Relaxed structures: Pb4SSeTe2

In Pb4SSeTe2, every Pb atom was replaced by Ge, Cd, Sn or Hg. Each began in the structure of Pb4SSeTe2, and the atoms and the lattice relaxed within its symmetry.

Cd4SSeTe2 (Pmm2), unstable to distortion according to a learned potential, relaxed in PBE (Quantum ESPRESSO):
{"group": "Pmm2", "cell": {"a": 4.084, "b": 5.915, "c": 8.428}, "sites": [["Cd", "1a", 0, 0, 0.5105], ["Cd", "1a", 0, 0, 0.9759], ["Cd", "1d", 0.5, 0.5, 0.2875], ["Cd", "1d", 0.5, 0.5, 0.7284], ["S", "1b", 0, 0.5, 0.5103], ["Se", "1c", 0.5, 0, 0.7369], ["Te", "1b", 0, 0.5, 0.9997], ["Te", "1c", 0.5, 0, 0.2508]]}

Sn4SSeTe2 (Pmm2), held on the lattice of Pb4SSeTe2, relaxed in PBE (Quantum ESPRESSO):
{"group": "Pmm2", "cell": {"a": 4.459, "b": 6.394, "c": 8.97}, "sites": [["S", "1b", 0, 0.5, 0.4826], ["Se", "1c", 0.5, 0, 0.7315], ["Sn", "1a", 0, 0, 0.0003], ["Sn", "1a", 0, 0, 0.5213], ["Sn", "1d", 0.5, 0.5, 0.2931], ["Sn", "1d", 0.5, 0.5, 0.7485], ["Te", "1b", 0, 0.5, 0.984], ["Te", "1c", 0.5, 0, 0.2388]]}
